Tetragonal Zr4CoPt15 from first principles

The starting structure is that of HfPt4 (P4/mmm), with the Pt on one of its sites replaced by Co, and Hf replaced by Zr.

Method
VASP relaxed the atoms and the lattice in PBE, with PBE PAW potentials (Co, Zr_sv, Pt), a 520 eV cutoff, Gaussian smearing of 0.1 eV and 7×7×2 k-points along the computed cell's own vectors. The spins are collinear and spin–orbit coupling is left out, so no moment has an orbital part. An atom's moment is the part within a sphere round it, so the atoms' moments needn't add up to the cell's. In a test, such moments on V to Ni lay typically 0.2 to 0.4 μB from measured ordered moments.

Computing times, on virtual CPUs of a shared Intel Xeon server
Method | k-points | Work | Runs | Total CPU time
PBE (VASP) | 7×7×2 | 1 cell of 20 atoms, relaxed | 2 | 2.5 h
A total includes any relaxation, mostly from another method's geometry, and further runs for band edges, spin states, other properties or references, whose cells and meshes can differ.

The PBE formation energy is against the pure elements, each relaxed by the same method, and has no fitted corrections. In a test on known compounds, such values lay typically 0.05 eV per atom from measured enthalpies, and over 0.18 in one case of ten. It doesn't show whether the crystal is stable against other compounds.

Structure
The crystal is tetragonal (P4/mmm). Its 20-atom cell in extended XYZ format, in Å:
20
Lattice="4.0179 0 0 0 4.0179 0 0 0 20.0983" pbc="T T T"
Co 2.009 2.009 0
Zr 0 0 3.875
Zr 0 0 8.001
Zr 0 0 12.097
Zr 0 0 16.223
Pt 2.009 2.009 3.96
Pt 2.009 2.009 8.019
Pt 2.009 2.009 12.079
Pt 2.009 2.009 16.139
Pt 2.009 0 1.924
Pt 2.009 0 5.988
Pt 2.009 0 10.049
Pt 2.009 0 14.11
Pt 2.009 0 18.174
Pt 0 2.009 1.924
Pt 0 2.009 5.988
Pt 0 2.009 10.049
Pt 0 2.009 14.11
Pt 0 2.009 18.174
Pt 0 0 0

Spin moments in μB, in the same order of atoms:
PBE: 1.96 −0.02 0.00 0.00 −0.02 0.02 0.01 0.01 0.02 0.13 0.01 0.00 0.01 0.13 0.13 0.01 0.00 0.01 0.13 0.31

Results
Property | Method and value
Net spin moment of the 20-atom cell | PBE gives 2.83 μB
Formation energy | PBE gives −0.817 eV/atom
Volume | PBE gives 16.22 Å³ per atom

In PBE the state given has parallel spins, and no gap or one of under 0.1 eV. Its spins started with sizes of 2.5 μB on Co. The crystal was relaxed from a start with parallel spins. No other order was tried, so the true one is left open. The relaxation kept the symmetry of the atoms and their starting spins. Any distortions of under 0.02 Å were then averaged out.